Relaxed structures: ZnSiO3

Hydrostatic pressure was applied to ZnSiO3. The atoms and the lattice relaxed at each pressure.

ZnSiO3 (R-3), at 2.5 GPa, relaxed in r2SCAN (our DFT code):
{"group": "R-3", "cell": {"a": 4.734, "c": 13.698}, "sites": [["O", "18f", 0.0091, 0.3815, 0.9278], ["Si", "6c", 0, 0, 0.3399], ["Zn", "6c", 0, 0, 0.1325]]}

ZnSiO3 (R-3), at 2.5 GPa, relaxed in PBEsol (our DFT code):
{"group": "R-3", "cell": {"a": 4.744, "c": 13.682}, "sites": [["O", "18f", 0.0095, 0.3816, 0.9274], ["Si", "6c", 0, 0, 0.3398], ["Zn", "6c", 0, 0, 0.1319]]}

ZnSiO3 (R-3), at 2.5 GPa, relaxed in BEEF-vdW (VASP):
{"group": "R-3", "cell": {"a": 4.798, "c": 13.955}, "sites": [["O", "18f", 0.0087, 0.3828, 0.9285], ["Si", "6c", 0, 0, 0.3397], ["Zn", "6c", 0, 0, 0.1304]]}

ZnSiO3 (R-3), at 2.5 GPa, relaxed in r2SCAN+D3(BJ) (our DFT code):
{"group": "R-3", "cell": {"a": 4.722, "c": 13.638}, "sites": [["O", "18f", 0.0091, 0.3814, 0.9276], ["Si", "6c", 0, 0, 0.34], ["Zn", "6c", 0, 0, 0.1329]]}

ZnSiO3 (R-3), at 5 GPa, relaxed in r2SCAN (our DFT code):
{"group": "R-3", "cell": {"a": 4.72, "c": 13.628}, "sites": [["O", "18f", 0.0091, 0.6277, 0.9276], ["Si", "6c", 0, 0, 0.3401], ["Zn", "6c", 0, 0, 0.1329]]}

ZnSiO3 (R-3), at 5 GPa, relaxed in PBEsol (our DFT code):
{"group": "R-3", "cell": {"a": 4.73, "c": 13.608}, "sites": [["O", "18f", 0.0095, 0.3816, 0.9272], ["Si", "6c", 0, 0, 0.34], ["Zn", "6c", 0, 0, 0.1323]]}

ZnSiO3 (R-3), at 5 GPa, relaxed in BEEF-vdW (VASP):
{"group": "R-3", "cell": {"a": 4.782, "c": 13.866}, "sites": [["O", "18f", 0.0087, 0.3828, 0.9282], ["Si", "6c", 0, 0, 0.3399], ["Zn", "6c", 0, 0, 0.131]]}

ZnSiO3 (R-3), at 5 GPa, relaxed in r2SCAN+D3(BJ) (our DFT code):
{"group": "R-3", "cell": {"a": 4.709, "c": 13.57}, "sites": [["O", "18f", 0.0091, 0.6278, 0.9274], ["Si", "6c", 0, 0, 0.3402], ["Zn", "6c", 0, 0, 0.1332]]}

ZnSiO3 (R-3), at 10 GPa, relaxed in r2SCAN (our DFT code):
{"group": "R-3", "cell": {"a": 4.695, "c": 13.501}, "sites": [["O", "18f", 0.0091, 0.3813, 0.9271], ["Si", "6c", 0, 0, 0.3403], ["Zn", "6c", 0, 0, 0.1335]]}

ZnSiO3 (R-3), at 10 GPa, relaxed in PBEsol (our DFT code):
{"group": "R-3", "cell": {"a": 4.704, "c": 13.474}, "sites": [["O", "18f", 0.0095, 0.3815, 0.9267], ["Si", "6c", 0, 0, 0.3402], ["Zn", "6c", 0, 0, 0.1329]]}

ZnSiO3 (R-3), at 10 GPa, relaxed in BEEF-vdW (VASP):
{"group": "R-3", "cell": {"a": 4.753, "c": 13.71}, "sites": [["O", "18f", 0.0088, 0.6262, 0.9277], ["Si", "6c", 0, 0, 0.3402], ["Zn", "6c", 0, 0, 0.132]]}

ZnSiO3 (R-3), at 10 GPa, relaxed in r2SCAN+D3(BJ) (our DFT code):
{"group": "R-3", "cell": {"a": 4.684, "c": 13.447}, "sites": [["O", "18f", 0.0091, 0.6279, 0.9269], ["Si", "6c", 0, 0, 0.3404], ["Zn", "6c", 0, 0, 0.1337]]}
